Relaxed structures: BaGe3

Films of BaGe3 with (10-11) faces were cut to different thicknesses. Each has the bulk's composition, and bare surfaces. The in-plane lattice was held at the bulk's, and all atoms relaxed.

BaGe3 (P63/mmc), relaxed in PBEsol (GPAW):
{"group": "P6_3/mmc", "cell": {"a": 6.747, "c": 5.074}, "sites": [["Ba", "2d", "1/3", "2/3", 0.75], ["Ge", "6h", 0.1279, 0.2558, 0.25]]}

The (10-11) surface of BaGe3 (P63/mmc), 3.8 Å film, relaxed in PBEsol (GPAW):
8
Lattice="8.442 0 0 -2.6961 6.1849 0 0 0 15.8956" pbc="T T F"
Ge 3.401 3.678 6.64
Ge 2.313 6.173 6.64
Ba 2.035 0.887 7.6
Ge 4.458 5.624 7.882
Ge 0.934 4.087 8.014
Ba 6.054 2.639 8.295
Ge 3.079 3.538 9.256
Ge 1.991 6.033 9.256

The (10-11) surface of BaGe3 (P63/mmc), 7.7 Å film, relaxed in PBEsol (GPAW):
16
Lattice="8.442 0 0 -2.6961 6.1849 0 0 0 19.7267" pbc="T T F"
Ge 3.252 3.632 6.641
Ge 2.179 6.095 6.641
Ba 1.778 0.775 7.785
Ge 0.882 4.065 7.815
Ge 4.347 5.575 7.864
Ba 6.08 2.651 8.327
Ge 2.986 3.537 9.38
Ge 1.928 5.965 9.38
Ge 0.415 2.416 10.347
Ge -0.644 4.844 10.347
Ba 4.704 5.731 11.4
Ba 3.26 1.421 11.942
Ge 6.437 2.806 11.862
Ge 1.46 4.317 11.912
Ge 0.164 2.286 13.085
Ge -0.91 4.749 13.085

The (10-11) surface of BaGe3 (P63/mmc), 11.5 Å film, relaxed in PBEsol (GPAW):
24
Lattice="8.442 0 0 -2.6961 6.1849 0 0 0 23.5578" pbc="T T F"
Ge 3.133 3.647 6.605
Ge 2.108 5.998 6.605
Ba 1.668 0.727 7.809
Ge 0.721 3.994 7.87
Ge 4.249 5.532 7.927
Ba 5.948 2.593 8.405
Ge 2.877 3.508 9.403
Ge 1.832 5.905 9.403
Ge 0.306 2.376 10.39
Ge -0.747 4.792 10.39
Ba 4.566 5.671 11.519
Ge 6.319 2.754 11.728
Ge 1.416 4.297 11.83
Ba 3.168 1.381 12.039
Ge 0.039 2.26 13.168
Ge -1.013 4.676 13.168
Ge 5.903 1.147 14.155
Ge 4.858 3.544 14.155
Ba 1.787 4.459 15.153
Ge 3.485 1.519 15.631
Ba 0.32 0.14 15.749
Ge 7.014 3.058 15.688
Ge 5.627 1.053 16.952
Ge 4.601 3.405 16.952
